Relaxed structures: Hf2Zr2Se7Te

In Hf2Zr2Se7Te, a fraction x of the Zr atoms was replaced by Pt. Every composition used one cell of 12 atoms with 2 of these sites, and the atoms and the lattice relaxed.

Hf2Zr2Se7Te (Pm), relaxed in rVV10:
{"group": "Pm", "cell": {"a": 6.633, "b": 3.831, "c": 12.605, "beta": 90.1}, "sites": [["Hf", "1a", 0.0014, 0, 0.9969], ["Hf", "1a", 0.0038, 0, 0.5097], ["Se", "1a", 0.3304, 0, 0.3812], ["Se", "1a", 0.3305, 0, 0.8698], ["Se", "1a", 0.6687, 0, 0.1215], ["Se", "1a", 0.6702, 0, 0.6317], ["Se", "1b", 0.1617, 0.5, 0.6332], ["Se", "1b", 0.1673, 0.5, 0.1223], ["Se", "1b", 0.8368, 0.5, 0.8713], ["Te", "1b", 0.8323, 0.5, 0.3591], ["Zr", "1b", 0.4958, 0.5, 0.508], ["Zr", "1b", 0.501, 0.5, 0.9954]]}

Hf2ZrPtSe7Te (Pm), relaxed in rVV10:
{"group": "Pm", "cell": {"a": 6.491, "b": 3.821, "c": 12.349, "beta": 91.62}, "sites": [["Hf", "1a", 0.0028, 0, 0.5059], ["Hf", "1a", 0.036, 0, 0.0013], ["Pt", "1b", 0.4849, 0.5, 0.9948], ["Se", "1a", 0.3271, 0, 0.3775], ["Se", "1a", 0.3414, 0, 0.8673], ["Se", "1a", 0.6508, 0, 0.1063], ["Se", "1a", 0.6776, 0, 0.6341], ["Se", "1b", 0.1631, 0.5, 0.6359], ["Se", "1b", 0.1794, 0.5, 0.1349], ["Se", "1b", 0.8189, 0.5, 0.8841], ["Te", "1b", 0.8228, 0.5, 0.3497], ["Zr", "1b", 0.4952, 0.5, 0.5082]]}

Hf2Pt2Se7Te (Pm), relaxed in r2SCAN+D3(BJ):
{"group": "Pm", "cell": {"a": 6.201, "b": 3.748, "c": 12.281, "beta": 90.21}, "sites": [["Hf", "1a", 0.038, 0, 0.0026], ["Hf", "1a", 0.0449, 0, 0.5142], ["Pt", "1b", 0.471, 0.5, 0.4969], ["Pt", "1b", 0.4845, 0.5, 0.9966], ["Se", "1a", 0.3413, 0, 0.3709], ["Se", "1a", 0.3558, 0, 0.8693], ["Se", "1a", 0.6422, 0, 0.6038], ["Se", "1a", 0.6462, 0, 0.1067], ["Se", "1b", 0.1596, 0.5, 0.6479], ["Se", "1b", 0.1692, 0.5, 0.1375], ["Se", "1b", 0.8257, 0.5, 0.8836], ["Te", "1b", 0.8214, 0.5, 0.3701]]}

Hf2Pt2Se7Te (Pm), relaxed in rVV10:
{"group": "Pm", "cell": {"a": 6.302, "b": 3.809, "c": 12.27, "beta": 90.14}, "sites": [["Hf", "1a", 0.0426, 0, 0.0025], ["Hf", "1a", 0.0464, 0, 0.5146], ["Pt", "1b", 0.4687, 0.5, 0.4969], ["Pt", "1b", 0.4843, 0.5, 0.9966], ["Se", "1a", 0.3388, 0, 0.3673], ["Se", "1a", 0.356, 0, 0.8655], ["Se", "1a", 0.6433, 0, 0.6062], ["Se", "1a", 0.6496, 0, 0.1086], ["Se", "1b", 0.153, 0.5, 0.6517], ["Se", "1b", 0.1652, 0.5, 0.1414], ["Se", "1b", 0.8298, 0.5, 0.8814], ["Te", "1b", 0.8222, 0.5, 0.3672]]}
